Trigonal Sn3S3Se2Te from first principles

This crystal was modelled from Hf3S3Se2Te (R3; itself made from HfSe2 by substitution) by replacing Hf by Sn.

Method
Structure relaxed by r2SCAN+D3(BJ) in our DFT code. Relaxed separately: the hybrid HSE06+D3(BJ) (our DFT code) and rVV10 (our DFT code).

Computing times, on virtual CPUs of a shared AMD EPYC server
Method | k-points | One run
r2SCAN+D3(BJ) (our DFT code) | 6×6×6 | 2.4 min on 1 CPU
rVV10 (our DFT code) | 6×6×6 | 93 s on 1 CPU
SCAN+rVV10 (VASP) | 6×6×6 | not given
r2SCAN+D3(BJ)-ATM+SOC (our DFT code) | 6×6×6 | 2.7 min on 2 CPUs
DD-RSH-CAM (our DFT code) | 4×4×4 | 2.2 min on 2 CPUs
HSE06+D3(BJ) (our DFT code) | 6×6×6 | 1.7 min on 8 CPUs
One run is the wall time to compute the 9-atom cell from scratch, at fixed geometry with those k-points, plus any analysis of its bands, orbitals and charges, which differs between methods. One run of DD-RSH-CAM (our DFT code) leaves out the run for its permittivity.

Spin-orbit coupling is left out of the properties listed below, though the crystal holds Te. The formation energy's elemental references include the S8 molecule. HSE06+D3(BJ) (our DFT code): In tests on layered crystals, this functional made a layer's own lattice about 1% too small, and put the layers about 3% too close.

Structure
The crystal is trigonal (R3). Its primitive cell in extended XYZ format, in Å:
9
Lattice="3.2847 1.8964 6.1997 -3.2847 1.8964 6.1997 0 -3.7929 6.1997" pbc="T T T"
S -2.18 -0.009 7.71
S 1.082 1.892 7.71
S 1.097 -1.883 7.71
Se 0 0 10.894
Se 0 0 17.102
Te 0 0 4.454
Sn -1.11 -1.867 12.472
Sn 2.172 -0.027 12.472
Sn -1.062 1.895 12.472

Sn has 3 S at 2.60 to 2.64, 2 Se at 2.68 and 1 Te at 2.87 Å.

Stability
At 0 K, r2SCAN+D3(BJ) finds no imaginary vibration at the zone centre.

Properties
Band gap (eV): r2SCAN+D3(BJ) gives 0.77, HSE06+D3(BJ) gives 1.11, rVV10 gives 0.21
Formation energy (eV/atom): r2SCAN+D3(BJ) gives −0.434, HSE06+D3(BJ) gives −0.446, rVV10 gives −0.327
Volume per atom (Å³): r2SCAN+D3(BJ) gives 25.75, HSE06+D3(BJ) gives 24.13, rVV10 gives 26.37
Bulk modulus (GPa): rVV10 gives 35
Harmonic-mean electron mass (m_e): r2SCAN+D3(BJ) gives 0.341

In r2SCAN+D3(BJ) the gap is indirect; the conduction edge is mainly Sn s and S p.